Relaxed structures: WP

One point defect at a time was put into WP: P vacancy; W vacancy; W interstitial. The perfect cell has 36 atoms. Its lattice was held, and the atoms relaxed.

A neutral W interstitial in WP (P-6m2), 36-atom cell, relaxed in PBEsol (VASP):
{"group": "R3m", "cell": {"a": 9.643, "c": 19.155}, "sites": [["P", "9b", 0.2045, 0.409, 0.4733], ["P", "9b", 0.2057, 0.1028, 0.1417], ["P", "9b", 0.2106, 0.1053, 0.9637], ["P", "9b", 0.2178, 0.1089, 0.6484], ["P", "9b", 0.2212, 0.4423, 0.9699], ["P", "9b", 0.2218, 0.1109, 0.473], ["W", "3a", 0, 0, 0.7732], ["W", "9b", 0.0675, 0.5338, 0.3855], ["W", "9b", 0.1034, 0.5517, 0.5509], ["W", "9b", 0.1054, 0.2108, 0.3871], ["W", "9b", 0.1055, 0.2109, 0.5594], ["W", "9b", 0.1058, 0.5529, 0.8906], ["W", "9b", 0.1099, 0.2199, 0.0533]]}
